Computed properties of MgMnAu3Sn (R3m)

MgMnAu3Sn was built from MgCu4Sn (F-43m) by replacing Cu by Mn, then replacing 75% of the Mn by Au in an ordered pattern.

The geometry is from r2SCAN (500 eV cutoff) under symmetry constraints. Values from the hybrid HSE06 and PBEsol follow a separate relaxation.

Computing times, on virtual CPUs of a shared AMD EPYC server
Method | k-points | One run
r2SCAN | 10×10×10 | 3.8 min on 1 CPU
PBEsol | 10×10×10 | 2.5 min on 1 CPU
HSE06 | 8×8×8 | 65 s on 16 CPUs
PBEsol+DMFT (w2dynamics) | 8×8×8 | not given
One run is the wall time to compute the 6-atom cell from scratch, at fixed geometry with those k-points, plus any analysis of its bands, orbitals and charges, which differs between methods. DMFT's k-points and times are for primitive cells, which can have fewer atoms, and one run covers its bands and all the iterations of its loop.

A machine-learned potential finds that this structure, once disturbed, distorts and gains at least 51 meV per atom. r2SCAN tends to overstate a metal's moments. The formation energy's elemental references include antiferromagnetic fcc Mn. HSE06 tends to make a metal's bands too wide and its moments too large, so a GGA is often nearer to measurement. The density of states is a broadened average over interpolated bands, and can be 20% or more from the value at the Fermi level itself. Bulk MgMnAu3Sn was computed with parallel spins. At its relaxed geometry under PBEsol, the lower of two antiparallel starts ends about 110 meV per magnetic atom lower, so the moment, gap and stability given are not the ground state's.

The crystal is trigonal (R3m). Its primitive cell in extended XYZ format, in Å:
6
Lattice="-2.7587 -2.7004 3.8602 0 -5.4591 -0.0412 2.7587 -2.7004 3.8602" pbc="T T T"
Mg 0 -10.818 7.65
Au 0 -6.842 2.876
Au 1.387 -5.455 4.838
Au -1.387 -5.455 4.838
Mn 0 -4.115 2.91
Sn 0 -8.041 5.686

Property | r2SCAN | HSE06 | PBEsol
Formation energy (eV/atom) | −0.151 | n/a | −0.075
Spin moment per atom (μB) | 0.75 | 0.78 | 0.70
Volume per atom (Å³) | 19.48 | 19.82 | 18.82
Density of states within 0.4 eV of E_F (states/eV per atom) | 0.39 | 0.30 | 0.54

It has no band gap in r2SCAN. It has none in HSE06 either. Dynamical mean-field theory (PBEsol+DMFT in w2dynamics; U = 6 eV and J = 0.76 eV on Mn d) describes the paramagnet at 600 K. Such results depend on U and J. The paramagnet is a metal whose carriers scatter strongly off the large moments of Mn, so no mass enhancement is given. It has unscreened d moments of up to 3.8 μB.

At 0 K, r2SCAN finds it unstable in this magnetic order.